Magnetic moments of TmHo2Fe3Al8 (Immm)

The starting structure is that of Tm3Rh3Ga8 (Immm), with the Tm on one of its sites replaced by Ho, Rh replaced by Fe, and Ga replaced by Al.

VASP relaxed the atoms and the lattice in PBE, with PBE PAW potentials (Al, Fe_pv, Ho_3, Tm_3), a 520 eV cutoff, Gaussian smearing of 0.1 eV and 7×7×7 k-points along the computed cell's own vectors. The spins are collinear and spin–orbit coupling is left out, so no moment has an orbital part. An atom's moment is the part within a sphere round it, so the atoms' moments needn't add up to the cell's. In a test, such moments on V to Ni lay typically 0.2 to 0.4 μB from measured ordered moments. In a test, a search of spin orders like the one below ended with antiparallel spins for three in four known antiferromagnets, and with parallel ones for seven in eight ferromagnets.

Computing times, on virtual CPUs of a shared server
Method | k-points | Work | Runs | Total CPU time
PBE (VASP) | 7×7×7 | 1 cell of 14 atoms, relaxed | 6 | 25 h
A total includes any relaxation, mostly from another method's geometry, and further runs for band edges, spin states, other properties or references, whose cells and meshes can differ.

The 4f electrons of Ho are frozen in the core, as in Ho³⁺, so no computed moment includes theirs. By Hund's rules the free ion has 10 μB, from spin and orbit together, and a crystal's field can lower that. The 4f electrons of Tm are frozen in the core, as in Tm³⁺, so no computed moment includes theirs. By Hund's rules the free ion has 7 μB, from spin and orbit together, and a crystal's field can lower that. The PBE formation energy is against the pure elements, each relaxed by the same method, and has no fitted corrections. In a test on known compounds, such values lay typically 0.05 eV per atom from measured enthalpies, and over 0.18 in one case of ten. It doesn't show whether the crystal is stable against other compounds.

The crystal is orthorhombic (Immm). Its 14-atom cell in fractional coordinates:
a, b, c = 4.29, 7.986, 7.986 Å; α, β, γ = 80.9°, 74.42°, 105.58°
Al 0.7079 0.0869 0.6711
Al 0.2921 0.9131 0.3289
Al 0.2921 0.6711 0.0869
Al 0.7079 0.3289 0.9131
Al 0.6423 0.7901 0.5054
Al 0.3577 0.2099 0.4946
Al 0.3577 0.5054 0.7901
Al 0.6423 0.4946 0.2099
Fe 0.5 0 0
Fe 0.8349 0.8349 0.1651
Fe 0.1651 0.1651 0.8349
Ho 0 0.2011 0.2011
Ho 0 0.7989 0.7989
Tm 0 0.5 0.5

Spin moments in μB, without the 4f electrons of Ho and Tm, in the same order of atoms:
PBE: −0.02 −0.02 −0.02 −0.02 −0.01 −0.01 −0.01 −0.01 2.25 1.63 1.63 −0.07 −0.07 −0.02

Net spin moment of the 14-atom cell, without the 4f electrons of Ho and Tm: PBE gives 5.10 μB
Formation energy: PBE gives −0.378 eV/atom
Volume: PBE gives 17.57 Å³ per atom

In PBE the state given has parallel spins, and no gap or one of under 0.1 eV. Its spins started with sizes of 3 μB on Fe. The crystal was first relaxed from a start with parallel spins, and two other patterns of signs were then tried at that geometry. The first state is the one given. The nearest other had antiparallel spins that cancel, and lay 7 meV per atom of Fe above it. So small a difference leaves the true order open. The relaxation kept the symmetry of the atoms and their starting spins. Any distortions of under 0.02 Å were then averaged out.